Relaxed structures: GaAlO3

In GaAlO3, every Ga atom was replaced by Sc, Y or In. Each began in the structure of GaAlO3, and the atoms and the lattice relaxed within its symmetry.

GaAlO3 (R-3), relaxed in r2SCAN (our DFT code):
{"group": "R-3", "cell": {"a": 4.869, "c": 13.242}, "sites": [["Al", "6c", 0, 0, 0.1509], ["Ga", "6c", 0, 0, 0.3584], ["O", "18f", 0.0101, 0.7, 0.7528]]}

GaAlO3 (R-3), relaxed in r2SCAN+D3(BJ)-ATM (our DFT code):
{"group": "R-3", "cell": {"a": 4.86, "c": 13.215}, "sites": [["Al", "6c", 0, 0, 0.1509], ["Ga", "6c", 0, 0, 0.3584], ["O", "18f", 0.0102, 0.3102, 0.7527]]}

GaAlO3 (R-3), relaxed in TM (VASP):
{"group": "R-3", "cell": {"a": 4.892, "c": 13.283}, "sites": [["Al", "6c", 0, 0, 0.1513], ["Ga", "6c", 0, 0, 0.3593], ["O", "18f", 0.0118, 0.7013, 0.7531]]}

ScAlO3 (R-3), relaxed in r2SCAN (our DFT code):
{"group": "R-3", "cell": {"a": 5.031, "c": 13.729}, "sites": [["Al", "6c", 0, 0, 0.153], ["O", "18f", 0.0189, 0.3776, 0.4221], ["Sc", "6c", 0, 0, 0.3618]]}

ScAlO3 (R-3), relaxed in PBEsol (our DFT code):
{"group": "R-3", "cell": {"a": 5.032, "c": 13.678}, "sites": [["Al", "6c", 0, 0, 0.1528], ["O", "18f", 0.0197, 0.3775, 0.4217], ["Sc", "6c", 0, 0, 0.3618]]}

ScAlO3 (R-3), relaxed in r2SCAN+D3(BJ)-ATM (our DFT code):
{"group": "R-3", "cell": {"a": 5.022, "c": 13.696}, "sites": [["Al", "6c", 0, 0, 0.153], ["O", "18f", 0.0188, 0.6412, 0.4221], ["Sc", "6c", 0, 0, 0.3618]]}

ScAlO3 (R-3), relaxed in TM (VASP):
{"group": "R-3", "cell": {"a": 5.05, "c": 13.757}, "sites": [["Al", "6c", 0, 0, 0.1531], ["O", "18f", 0.0187, 0.379, 0.4222], ["Sc", "6c", 0, 0, 0.3622]]}

YAlO3 (R-3), relaxed in r2SCAN (our DFT code):
{"group": "R-3", "cell": {"a": 5.205, "c": 14.396}, "sites": [["Al", "6c", 0, 0, 0.1558], ["O", "18f", 0.0146, 0.6204, 0.425], ["Y", "6c", 0, 0, 0.3684]]}

YAlO3 (R-3), relaxed in r2SCAN+D3(BJ)-ATM (our DFT code):
{"group": "R-3", "cell": {"a": 5.196, "c": 14.357}, "sites": [["Al", "6c", 0, 0, 0.1558], ["O", "18f", 0.0146, 0.3945, 0.4249], ["Y", "6c", 0, 0, 0.3685]]}

YAlO3 (R-3), relaxed in TM (VASP):
{"group": "R-3", "cell": {"a": 5.213, "c": 14.361}, "sites": [["Al", "6c", 0, 0, 0.1559], ["O", "18f", 0.0146, 0.3958, 0.4246], ["Y", "6c", 0, 0, 0.3692]]}

InAlO3 (R-3), relaxed in r2SCAN (our DFT code):
{"group": "R-3", "cell": {"a": 5.095, "c": 14.017}, "sites": [["Al", "6c", 0, 0, 0.1543], ["In", "6c", 0, 0, 0.3638], ["O", "18f", 0.0175, 0.3839, 0.4243]]}

InAlO3 (R-3), relaxed in LDA (VASP):
{"group": "R-3", "cell": {"a": 5.067, "c": 13.896}, "sites": [["Al", "6c", 0, 0, 0.1541], ["In", "6c", 0, 0, 0.3641], ["O", "18f", 0.0182, 0.6337, 0.4242]]}

InAlO3 (R-3), relaxed in r2SCAN+D3(BJ)-ATM (our DFT code):
{"group": "R-3", "cell": {"a": 5.087, "c": 13.985}, "sites": [["Al", "6c", 0, 0, 0.1543], ["In", "6c", 0, 0, 0.3638], ["O", "18f", 0.0174, 0.6334, 0.4242]]}

InAlO3 (R-3), relaxed in TM (VASP):
{"group": "R-3", "cell": {"a": 5.112, "c": 14.044}, "sites": [["Al", "6c", 0, 0, 0.1546], ["In", "6c", 0, 0, 0.3647], ["O", "18f", 0.0173, 0.386, 0.4244]]}

ScAlO3 (R-3), held on the lattice of GaAlO3, relaxed in r2SCAN (our DFT code):
{"group": "R-3", "cell": {"a": 4.869, "c": 13.241}, "sites": [["Al", "6c", 0, 0, 0.1534], ["O", "18f", 0.0172, 0.6371, 0.4214], ["Sc", "6c", 0, 0, 0.3631]]}

ScAlO3 (R-3), held on the lattice of GaAlO3, relaxed in PBEsol (our DFT code):
{"group": "R-3", "cell": {"a": 4.884, "c": 13.253}, "sites": [["Al", "6c", 0, 0, 0.1531], ["O", "18f", 0.0181, 0.38, 0.421], ["Sc", "6c", 0, 0, 0.363]]}

ScAlO3 (R-3), held on the lattice of GaAlO3, relaxed in LDA (VASP):
{"group": "R-3", "cell": {"a": 4.847, "c": 13.142}, "sites": [["Al", "6c", 0, 0, 0.1532], ["O", "18f", 0.018, 0.3809, 0.421], ["Sc", "6c", 0, 0, 0.3632]]}

ScAlO3 (R-3), held on the lattice of GaAlO3, relaxed in r2SCAN+D3(BJ)-ATM (our DFT code):
{"group": "R-3", "cell": {"a": 4.86, "c": 13.215}, "sites": [["Al", "6c", 0, 0, 0.1534], ["O", "18f", 0.0171, 0.6368, 0.4213], ["Sc", "6c", 0, 0, 0.3632]]}

ScAlO3 (R-3), held on the lattice of GaAlO3, relaxed in TM (VASP):
{"group": "R-3", "cell": {"a": 4.892, "c": 13.279}, "sites": [["Al", "6c", 0, 0, 0.1536], ["O", "18f", 0.017, 0.6351, 0.4214], ["Sc", "6c", 0, 0, 0.3641]]}
